Relaxed structures: RuPd2Ni3Si3

In RuPd2Ni3Si3, every Ni atom was replaced by Co, Ir or Pt. Each began in the structure of RuPd2Ni3Si3, and the atoms and the lattice relaxed within its symmetry.

RuPd2Ni3Si3 (Amm2), relaxed in r2SCAN (VASP):
{"group": "Amm2", "cell": {"a": 3.619, "b": 10.027, "c": 6.101}, "sites": [["Ni", "2a", 0, 0, 0.7573], ["Ni", "4d", 0, 0.1275, 0.1225], ["Pd", "4e", 0.5, 0.2061, 0.7977], ["Ru", "2b", 0.5, 0, 0.4027], ["Si", "2b", 0.5, 0, 0.009], ["Si", "4d", 0, 0.1594, 0.4953]]}

RuPd2Ir3Si3 (Amm2), relaxed in r2SCAN (VASP):
{"group": "Amm2", "cell": {"a": 3.779, "b": 10.54, "c": 6.401}, "sites": [["Ir", "2a", 0, 0, 0.7316], ["Ir", "4d", 0, 0.1312, 0.1226], ["Pd", "4e", 0.5, 0.2166, 0.8289], ["Ru", "2b", 0.5, 0, 0.3851], ["Si", "2b", 0.5, 0, 0.0009], ["Si", "4d", 0, 0.1605, 0.4897]]}

RuPd2Ir3Si3 (Amm2), relaxed in PBEsol (VASP):
{"group": "Amm2", "cell": {"a": 3.743, "b": 10.554, "c": 6.347}, "sites": [["Ir", "2a", 0, 0, 0.7336], ["Ir", "4d", 0, 0.1305, 0.1242], ["Pd", "4e", 0.5, 0.2134, 0.8221], ["Ru", "2b", 0.5, 0, 0.3887], ["Si", "2b", 0.5, 0, 0.0009], ["Si", "4d", 0, 0.1619, 0.4921]]}

RuPd2Pt3Si3 (Amm2), relaxed in PBEsol (VASP):
{"group": "Amm2", "cell": {"a": 3.676, "b": 10.36, "c": 6.717}, "sites": [["Pd", "4e", 0.5, 0.2137, 0.8292], ["Pt", "2a", 0, 0, 0.7408], ["Pt", "4d", 0, 0.1378, 0.1228], ["Ru", "2b", 0.5, 0, 0.3848], ["Si", "2b", 0.5, 0, 0.0039], ["Si", "4d", 0, 0.1527, 0.4832]]}

RuPd2Pt3Si3 (Amm2), held on the lattice of RuPd2Ni3Si3, relaxed in r2SCAN (VASP):
{"group": "Amm2", "cell": {"a": 3.618, "b": 10.029, "c": 6.102}, "sites": [["Pd", "4e", 0.5, 0.2077, 0.8087], ["Pt", "2a", 0, 0, 0.7446], ["Pt", "4d", 0, 0.1348, 0.125], ["Ru", "2b", 0.5, 0, 0.3988], ["Si", "2b", 0.5, 0, 0.0068], ["Si", "4d", 0, 0.1578, 0.4912]]}

RuPd2Pt3Si3 (Amm2), held on the lattice of RuPd2Ni3Si3, relaxed in PBEsol (VASP):
{"group": "Amm2", "cell": {"a": 3.611, "b": 9.994, "c": 6.066}, "sites": [["Pd", "4e", 0.5, 0.2069, 0.8058], ["Pt", "2a", 0, 0, 0.7456], ["Pt", "4d", 0, 0.1343, 0.1255], ["Ru", "2b", 0.5, 0, 0.4008], ["Si", "2b", 0.5, 0, 0.0071], ["Si", "4d", 0, 0.1584, 0.4919]]}
